Relaxed structures: TaRuSb

In TaRuSb, every Sb atom was replaced by P, As or Bi. Each began in the structure of TaRuSb, and the atoms and the lattice relaxed within its symmetry.

TaRuSb (F-43m), relaxed in LAK (VASP):
{"group": "F-43m", "cell": {"a": 6.223}, "sites": [["Ru", "4c", 0.25, 0.25, 0.25], ["Sb", "4b", 0, 0, 0.5], ["Ta", "4a", 0, 0, 0]]}

TaRuP (F-43m), relaxed in LAK (VASP):
{"group": "F-43m", "cell": {"a": 5.874}, "sites": [["P", "4b", 0, 0, 0.5], ["Ru", "4c", 0.25, 0.25, 0.25], ["Ta", "4a", 0, 0, 0]]}

TaRuAs (F-43m), relaxed in LAK (VASP):
{"group": "F-43m", "cell": {"a": 5.996}, "sites": [["As", "4b", 0, 0, 0.5], ["Ru", "4c", 0.25, 0.25, 0.25], ["Ta", "4a", 0, 0, 0]]}

TaRuBi (F-43m), relaxed in LAK (VASP):
{"group": "F-43m", "cell": {"a": 6.352}, "sites": [["Bi", "4b", 0, 0, 0.5], ["Ru", "4c", 0.25, 0.25, 0.25], ["Ta", "4a", 0, 0, 0]]}

TaRuBi (F-43m), held on the lattice of TaRuSb, relaxed in r2SCAN (VASP):
{"group": "F-43m", "cell": {"a": 6.158}, "sites": [["Bi", "4b", 0, 0, 0.5], ["Ru", "4c", 0.25, 0.25, 0.25], ["Ta", "4a", 0, 0, 0]]}

TaRuBi (F-43m), held on the lattice of TaRuSb, relaxed in PBEsol (Quantum ESPRESSO):
{"group": "F-43m", "cell": {"a": 6.125}, "sites": [["Bi", "4b", 0, 0, 0.5], ["Ru", "4c", 0.25, 0.25, 0.25], ["Ta", "4a", 0, 0, 0]]}

TaRuBi (F-43m), held on the lattice of TaRuSb, relaxed in LDA (ABINIT):
{"group": "F-43m", "cell": {"a": 6.08}, "sites": [["Bi", "4b", 0, 0, 0.5], ["Ru", "4c", 0.25, 0.25, 0.25], ["Ta", "4a", 0, 0, 0]]}

TaRuBi (F-43m), held on the lattice of TaRuSb, relaxed in LAK (VASP):
{"group": "F-43m", "cell": {"a": 6.224}, "sites": [["Bi", "4b", 0, 0, 0.5], ["Ru", "4c", 0.25, 0.25, 0.25], ["Ta", "4a", 0, 0, 0]]}
